Orthorhombic BaCaPbBi from first principles

This crystal was modelled from Ca2SnBi (P4/mmm) by replacing 50% of the Ca by Ba in an ordered pattern, then replacing Sn by Pb.

Method
We optimised the atoms and lattice with plane-wave r2SCAN in our DFT code, keeping the symmetry. For comparison we relaxed it with the hybrid HSE06 (our DFT code), PBEsol (our DFT code) and r2SCAN+SOC (our DFT code).

Computing times, on virtual CPUs of a shared Intel Xeon server
Method | k-points | One run
r2SCAN (our DFT code) | 8×8×8 | 2.3 min on 1 CPU
PBEsol (our DFT code) | 8×8×8 | 1.8 min on 1 CPU
MS-B86bl (VASP) | 8×8×8 | not given
r2SCAN+SOC (our DFT code) | 8×8×8 | 3 min on 2 CPUs
HSE06 (our DFT code) | 7×7×7 | 72 s on 4 CPUs
One run is the wall time to compute the 4-atom cell from scratch, at fixed geometry with those k-points, plus any analysis of its bands, orbitals and charges, which differs between methods.

A machine-learned potential finds that this structure, once disturbed, distorts and gains at least 37 meV per atom. HSE06 tends to make a metal's bands too wide and its moments too large, so a GGA is often nearer to measurement. The density of states is a broadened average over interpolated bands, and can be 20% or more from the value at the Fermi level itself.

Properties
Property | r2SCAN | HSE06 | PBEsol | r2SCAN+SOC
Formation energy (eV/atom) | −0.745 | −0.682 | −0.659 | −0.767
Volume per atom (Å³) | 34.78 | 34.78 | 33.16 | 35.05
Bulk modulus (GPa) | n/a | 32 | 34 | n/a
Density of states at E_F (states/eV per atom) | 0.49 | 0.43 | 0.51 | 0.49
Shear modulus (GPa) | n/a | n/a | 18 | n/a
Debye temperature from elasticity (K) | n/a | n/a | 161 | n/a

It has no band gap in r2SCAN. It has none in HSE06 either.

Stability
At 0 K, r2SCAN finds no imaginary vibration at the zone centre, though the machine-learned potential PET-OMAD-S finds it unstable, with imaginary vibration in a supercell of 32 atoms (down to 60i cm⁻¹).

Structure
data_BaCaPbBi
_symmetry_space_group_name_H-M 'Pmmm'
_symmetry_Int_Tables_number 47
_cell_length_a 4.752
_cell_length_b 5.411
_cell_length_c 5.411
_cell_angle_alpha 90
_cell_angle_beta 90
_cell_angle_gamma 90
loop_
_atom_site_label
_atom_site_fract_x
_atom_site_fract_y
_atom_site_fract_z
Ba1 0.5 0.5 0
Ca1 0.5 0 0.5
Pb1 0 0 0
Bi1 0 0.5 0.5